RbHg4Bi3 (P4/mmm)

This crystal was modelled from RbMg4Bi3 (P4/mmm) by replacing Mg by Hg.

How was it computed?
Structure relaxed by r2SCAN in the program VASP. Also run on that structure: the hybrid HSE06 (VASP). Relaxed separately: PBEsol (GPAW) and the machine-learned potential SevenNet-l3i5.

Computing times, on virtual CPUs of a shared Intel Xeon server
Method | k-points | One run
r2SCAN (VASP) | 7×7×3 | not given
r2SCAN (GPAW) | 7×7×3 | 9.5 min on 8 CPUs
PBEsol (GPAW) | 7×7×3 | 2.4 min on 2 CPUs
MN12-L (VASP) | 7×7×3 | not given
r2SCAN+D3(BJ) (VASP) | 7×7×3 | not given
HSE03 (VASP) | 4×4×2 | not given
HSE06 (VASP) | 8×8×4 | not given
SevenNet-l3i5 | n/a | under 1 s on 1 CPU
One run is the wall time to compute the 8-atom cell from scratch, at fixed geometry with those k-points, plus any analysis of its bands, orbitals and charges, which differs between methods. HSE06 (VASP) takes its exact exchange from every second k-point along each axis.

The cell's proportions changed by 63% as it relaxed. HSE06 tends to make a metal's bands too wide and its moments too large, so a GGA is often nearer to measurement. The density of states is a broadened average over interpolated bands, and can be 20% or more from the value at the Fermi level itself.

What does the calculation predict?
Property | r2SCAN | HSE06 | PBEsol | SevenNet-l3i5
Formation energy (eV/atom) | −0.081 | n/a | −0.085 | −0.096
Volume per atom (Å³) | 33.10 | n/a | 32.00 | 34.75
Bulk modulus (GPa) | n/a | n/a | n/a | 28
Density of states at E_F (states/eV per atom) | 0.40 | 0.31 | 0.44 | n/a

It has no band gap in r2SCAN. It has none in HSE06 either. With 9×9×4 k-points in place of 7×7×3, r2SCAN gives a density of states at E_F of 0.35 states/eV per atom.

What is known of its stability?
At 0 K, SevenNet-l3i5 finds a vibration that is very soft or unstable.

Where are the atoms?
data_RbHg4Bi3
_symmetry_space_group_name_H-M 'P4/mmm'
_symmetry_Int_Tables_number 123
_cell_length_a 5.702
_cell_length_b 5.702
_cell_length_c 8.143
_cell_angle_alpha 90
_cell_angle_beta 90
_cell_angle_gamma 90
loop_
_atom_site_label
_atom_site_fract_x
_atom_site_fract_y
_atom_site_fract_z
Hg1 0 0.5 0.3138
Rb1 0 0 0
Bi1 0 0 0.5
Bi2 0.5 0.5 0.1867